Relaxed structures: NbW2

Films of NbW2 with (100) faces were cut to different thicknesses. Each has the bulk's composition, and bare surfaces. The in-plane lattice was held at the bulk's, and all atoms relaxed.

The (100) surface of NbW2 (I4/mmm), 4.8 Å film, relaxed in PBE (VASP):
9
Lattice="9.6878 0 0 0 3.2165 0 0 0 16.2166" pbc="T T F"
Nb 4.844 1.608 6.51
W 1.743 1.608 6.792
W 7.944 1.608 6.792
Nb 0 0 8.108
W 3.335 0 8.108
W 6.353 0 8.108
W 1.743 1.608 9.424
W 7.944 1.608 9.424
Nb 4.844 1.608 9.706

The (100) surface of NbW2 (I4/mmm), 6.4 Å film, relaxed in PBE (VASP):
12
Lattice="9.6878 0 0 0 3.2165 0 0 0 17.825" pbc="T T F"
Nb 4.844 1.608 6.445
W 2.108 1.608 6.62
W 7.58 1.608 6.62
Nb 0 0 7.79
W 3.299 0 8.221
W 6.389 0 8.221
W 1.545 1.608 9.604
W 8.143 1.608 9.604
Nb 4.844 1.608 10.035
W 2.736 0 11.205
W 6.951 0 11.205
Nb 0 0 11.38

The (100) surface of NbW2 (I4/mmm), 8.0 Å film, relaxed in PBE (VASP):
15
Lattice="9.6878 0 0 0 3.2165 0 0 0 19.4333" pbc="T T F"
Nb 4.844 1.608 6.441
W 1.884 1.608 6.684
W 7.803 1.608 6.684
Nb 0 0 8.018
W 3.246 0 8.123
W 6.441 0 8.123
W 1.618 1.608 9.717
Nb 4.844 1.608 9.717
W 8.07 1.608 9.717
W 3.246 0 11.31
W 6.441 0 11.31
Nb 0 0 11.415
W 1.884 1.608 12.75
W 7.803 1.608 12.75
Nb 4.844 1.608 12.992
